Trigonal Eu2Ni3 from first principles

This crystal was derived from Sr2Ni3 (P-3m1) by replacing Sr by Eu.

Structure relaxed by PBEsol in our DFT code. Relaxed separately: the machine-learned potential SevenNet-l3i5.

Computing times, on virtual CPUs of a shared Intel Xeon server
Method | k-points | One run
PBEsol (our DFT code) | 10×10×4 | 1.9 min on 1 CPU
SevenNet-l3i5 | n/a | under 1 s on 1 CPU
One run is the wall time to compute the 5-atom cell from scratch, at fixed geometry with those k-points, plus any analysis of its bands, orbitals and charges, which differs between methods.

PBEsol: Without U the 4f levels lie too near the Fermi level. The density of states is a broadened average over interpolated bands, and can be 20% or more from the value at the Fermi level itself. Bulk Eu2Ni3 was computed with parallel spins. At its relaxed geometry under PBEsol, the lower of two antiparallel starts ends about 35 meV per magnetic atom higher, and no other order was tried.

The crystal is trigonal (P-3m1). Its primitive cell in POSCAR format:
Eu2Ni3
1.0
4.0027 0 0
-2.0014 3.4665 0
0 0 7.7733
Ni Eu
3 2
Direct
0 0 0
0.3333 0.6667 0.9455
0.6667 0.3333 0.0545
0.3333 0.6667 0.2886
0.6667 0.3333 0.7114

Property | Method and value
Formation energy (eV/atom) | PBEsol gives −0.161, SevenNet-l3i5 gives −0.239
Spin moment per atom (μB) | PBEsol gives 2.78
Volume per atom (Å³) | PBEsol gives 21.57, SevenNet-l3i5 gives 25.32
Bulk modulus (GPa) | PBEsol gives 39
Density of states at E_F (states/eV per atom) | PBEsol gives 2.90
Shear modulus (GPa) | PBEsol gives 21
Highest phonon at Γ (cm⁻¹) | PBEsol gives 288, SevenNet-l3i5 gives 291

It has no band gap in PBEsol, and the states at the Fermi level are mainly Eu f. All-electron PBEsol in the program FLEUR disagrees on the density of states at E_F, giving 2.07 states/eV per atom. The hybrid HSE06 in our DFT code has no result, as its electronic state failed the program's own checks.

At 0 K, PBEsol finds no imaginary vibration at the zone centre, though SevenNet-l3i5 finds almost no stiffness against one strain.